Computed properties of Mg2LaYZn4In2 (C222)

This crystal was derived from MgLaZn2In (I-4m2) by replacing 50% of the La by Y in an ordered pattern.

Method
We optimised the atoms and lattice with plane-wave r2SCAN in our DFT code, keeping the symmetry. For comparison we relaxed it with the hybrid HSE06 (our DFT code), PBEsol (our DFT code) and the machine-learned potential PET-OMat-S.

Computing times, on virtual CPUs of a shared AMD EPYC server
Method | k-points | One run
r2SCAN (our DFT code) | 5×6×6 | 83 s on 1 CPU
PBEsol (our DFT code) | 5×6×6 | 53 s on 1 CPU
rMS-RPBEl (VASP) | 5×6×6 | not given
r2SCAN+SOC (our DFT code) | 5×6×6 | 1.8 min on 2 CPUs
HSE06 (our DFT code) | 5×6×6 | 71 s on 6 CPUs
PET-OMat-S | n/a | under 1 s on 1 CPU
One run is the wall time to compute the 10-atom cell from scratch, at fixed geometry with those k-points, plus any analysis of its bands, orbitals and charges, which differs between methods.

HSE06 tends to make a metal's bands too wide and its moments too large, so a GGA is often nearer to measurement. The density of states is a broadened average over interpolated bands, and can be 20% or more from the value at the Fermi level itself.

Structure
data_Mg2LaYZn4In2
_symmetry_space_group_name_H-M 'C222'
_symmetry_Int_Tables_number 21
_cell_length_a 6.145
_cell_length_b 11.508
_cell_length_c 6.12
_cell_angle_alpha 90
_cell_angle_beta 90
_cell_angle_gamma 90
loop_
_atom_site_label
_atom_site_fract_x
_atom_site_fract_y
_atom_site_fract_z
Mg1 0.25 0.25 0.2473
Zn1 0 0.396 0
Zn2 0 0.1041 0.5
In1 0.25 0.75 0.2498
Y1 0 0 0
La1 0 0.5 0.5

Properties
Property | r2SCAN | HSE06 | PBEsol | PET-OMat-S
Formation energy (eV/atom) | −0.400 | −0.378 | −0.340 | −0.333
Volume per atom (Å³) | 21.64 | 22.06 | 21.08 | 22.09
Bulk modulus (GPa) | n/a | 61 | 67 | 57
Density of states within 0.4 eV of E_F (states/eV per atom) | 0.48 | 0.44 | 0.53 | n/a
Shear modulus (GPa) | n/a | 32 | 34 | 25
Debye temperature from elasticity (K) | n/a | 278 | 287 | 246

It has no band gap in r2SCAN. It has none in HSE06 either.

Stability
At 0 K, r2SCAN finds no imaginary vibration at the zone centre. Its r2SCAN energy of mixing from MgLaZn2In and MgYZn2In in the I-4m2 structure is +3 meV/atom.